Computed properties of Ba2Pd3SiZn4 (C222)

This crystal was modelled from BaAg2Zn2 (I4/mmm) by replacing 75% of the Ag by Pd in an ordered pattern, then replacing Ag by Si.

We optimised the atoms and lattice with plane-wave r2SCAN in our DFT code, keeping the symmetry. For comparison we relaxed it with the hybrid HSE06 (our DFT code), PBEsol (our DFT code) and the machine-learned potential PET-OMat-S.

Computing times, on virtual CPUs of a shared Intel Xeon server
Method | k-points | One run
r2SCAN (our DFT code) | 6×6×5 | 3.7 min on 1 CPU
PBEsol (our DFT code) | 6×6×5 | 2.6 min on 1 CPU
OFR2 (VASP) | 6×6×5 | not given
HSE06 (our DFT code) | 6×6×5 | 1.9 min on 8 CPUs
HSE12s (our DFT code) | 6×6×5 | 1.9 min on 8 CPUs
PET-OMat-S | n/a | under 1 s on 1 CPU
One run is the wall time to compute the 10-atom cell from scratch, at fixed geometry with those k-points, plus any analysis of its bands, orbitals and charges, which differs between methods.

A machine-learned potential finds that this structure, once disturbed, distorts and gains at least 8 meV per atom. HSE06 tends to make a metal's bands too wide and its moments too large, so a GGA is often nearer to measurement. The density of states is a broadened average over interpolated bands, and can be 20% or more from the value at the Fermi level itself.

Orthorhombic, C222 (No. 21), with a = 6.267 Å, b = 10.368 Å, c = 6.412 Å
Zn 8l (0.256, 0.1202, 0.256)
Pd 2a (0, 0, 0), 2b (0, 1/2, 0), 2d (0, 0, 1/2)
Si 2c (0, 1/2, 1/2)
Ba 4k (1/4, 3/4, 0.245)

Formation energy (eV/atom): r2SCAN gives −0.449, HSE06 gives −0.484, PBEsol gives −0.407, PET-OMat-S gives −0.409
Volume per atom (Å³): r2SCAN gives 20.83, HSE06 gives 21.33, PBEsol gives 20.10, PET-OMat-S gives 21.59
Density of states at E_F (states/eV per atom): r2SCAN gives 0.33, HSE06 gives 0.30, PBEsol gives 0.36

It has no band gap in r2SCAN. It has none in HSE06 or HSE12s either.

At 0 K, PET-OMat-S finds it unstable, with imaginary vibration at the zone centre (down to 33i cm⁻¹).